Relaxed structures: Cr2Al

In Cr2Al, one Cr atom in 18 was replaced by Ti or Cu. All runs used one cell of 27 atoms, in which the atoms and the lattice relaxed.

Ti substituting for Cr in Cr2Al (I4/mmm), 1 in 18, relaxed in r2SCAN:
{"group": "I4mm", "cell": {"a": 8.871, "c": 8.624}, "sites": [["Al", "2a", 0, 0, 0.3323], ["Al", "8c", 0.1707, 0.1707, 0.8314], ["Al", "8d", 0, 0.3322, 0.3337], ["Cr", "2a", 0, 0, 0.6514], ["Cr", "8c", 0.1664, 0.1664, 0.5189], ["Cr", "8c", 0.1716, 0.1716, 0.1476], ["Cr", "8d", 0, 0.334, 0.0199], ["Cr", "8d", 0, 0.334, 0.6496], ["Ti", "2a", 0, 0, 0.0122]]}

Ti substituting for Cr in Cr2Al (I4/mmm), 1 in 18, relaxed in PBEsol:
{"group": "I4mm", "cell": {"a": 8.846, "c": 8.565}, "sites": [["Al", "2a", 0, 0, 0.333], ["Al", "8c", 0.17, 0.17, 0.8316], ["Al", "8d", 0, 0.3323, 0.3335], ["Cr", "2a", 0, 0, 0.6504], ["Cr", "8c", 0.1665, 0.1665, 0.5187], ["Cr", "8c", 0.1714, 0.1714, 0.1478], ["Cr", "8d", 0, 0.3341, 0.6493], ["Cr", "8d", 0, 0.3343, 0.0195], ["Ti", "2a", 0, 0, 0.0143]]}

Ti substituting for Cr in Cr2Al (I4/mmm), 1 in 18, relaxed in r2SCAN+rVV10:
{"group": "I4mm", "cell": {"a": 8.855, "c": 8.601}, "sites": [["Al", "2a", 0, 0, 0.3323], ["Al", "8c", 0.1707, 0.1707, 0.8314], ["Al", "8d", 0, 0.3321, 0.3337], ["Cr", "2a", 0, 0, 0.6516], ["Cr", "8c", 0.1664, 0.1664, 0.5187], ["Cr", "8c", 0.1716, 0.1716, 0.1477], ["Cr", "8d", 0, 0.334, 0.0198], ["Cr", "8d", 0, 0.334, 0.6497], ["Ti", "2a", 0, 0, 0.0121]]}

Ti substituting for Cr in Cr2Al (I4/mmm), 1 in 18, relaxed in HSE06:
{"group": "I4mm", "cell": {"a": 8.792, "c": 8.679}, "sites": [["Al", "2a", 0, 0, 0.3311], ["Al", "8c", 0.171, 0.171, 0.8307], ["Al", "8d", 0, 0.3322, 0.334], ["Cr", "2a", 0, 0, 0.6504], ["Cr", "8c", 0.1662, 0.1662, 0.5193], ["Cr", "8c", 0.1723, 0.1723, 0.1456], ["Cr", "8d", 0, 0.333, 0.0228], ["Cr", "8d", 0, 0.3339, 0.6491], ["Ti", "2a", 0, 0, 0.0123]]}

Cu substituting for Cr in Cr2Al (I4/mmm), 1 in 18, relaxed in r2SCAN:
{"group": "I4mm", "cell": {"a": 8.753, "c": 8.703}, "sites": [["Al", "2a", 0, 0, 0.3327], ["Al", "8c", 0.1671, 0.1671, 0.8322], ["Al", "8d", 0, 0.3335, 0.3347], ["Cr", "2a", 0, 0, 0.6444], ["Cr", "8c", 0.1688, 0.1688, 0.5198], ["Cr", "8c", 0.1695, 0.1695, 0.1506], ["Cr", "8d", 0, 0.3305, 0.0198], ["Cr", "8d", 0, 0.3337, 0.6513], ["Cu", "2a", 0, 0, 0.9896]]}

Cu substituting for Cr in Cr2Al (I4/mmm), 1 in 18, relaxed in PBEsol:
{"group": "I4mm", "cell": {"a": 8.733, "c": 8.641}, "sites": [["Al", "2a", 0, 0, 0.3324], ["Al", "8c", 0.167, 0.167, 0.8322], ["Al", "8d", 0, 0.3335, 0.3348], ["Cr", "2a", 0, 0, 0.6437], ["Cr", "8c", 0.1689, 0.1689, 0.5193], ["Cr", "8c", 0.1696, 0.1696, 0.1509], ["Cr", "8d", 0, 0.3306, 0.0197], ["Cr", "8d", 0, 0.3337, 0.6514], ["Cu", "2a", 0, 0, 0.9906]]}

Cu substituting for Cr in Cr2Al (I4/mmm), 1 in 18, relaxed in r2SCAN+rVV10:
{"group": "I4mm", "cell": {"a": 8.736, "c": 8.681}, "sites": [["Al", "2a", 0, 0, 0.3327], ["Al", "8c", 0.1671, 0.1671, 0.8322], ["Al", "8d", 0, 0.3335, 0.3347], ["Cr", "2a", 0, 0, 0.6445], ["Cr", "8c", 0.1688, 0.1688, 0.5196], ["Cr", "8c", 0.1693, 0.1693, 0.1507], ["Cr", "8d", 0, 0.3304, 0.0196], ["Cr", "8d", 0, 0.3337, 0.6515], ["Cu", "2a", 0, 0, 0.9897]]}

Cu substituting for Cr in Cr2Al (I4/mmm), 1 in 18, relaxed in HSE06:
{"group": "I4mm", "cell": {"a": 8.683, "c": 8.75}, "sites": [["Al", "2a", 0, 0, 0.3327], ["Al", "8c", 0.168, 0.168, 0.8318], ["Al", "8d", 0, 0.3332, 0.3347], ["Cr", "2a", 0, 0, 0.6445], ["Cr", "8c", 0.1689, 0.1689, 0.5218], ["Cr", "8c", 0.1698, 0.1698, 0.1487], ["Cr", "8d", 0, 0.3303, 0.0214], ["Cr", "8d", 0, 0.3338, 0.6507], ["Cu", "2a", 0, 0, 0.9864]]}
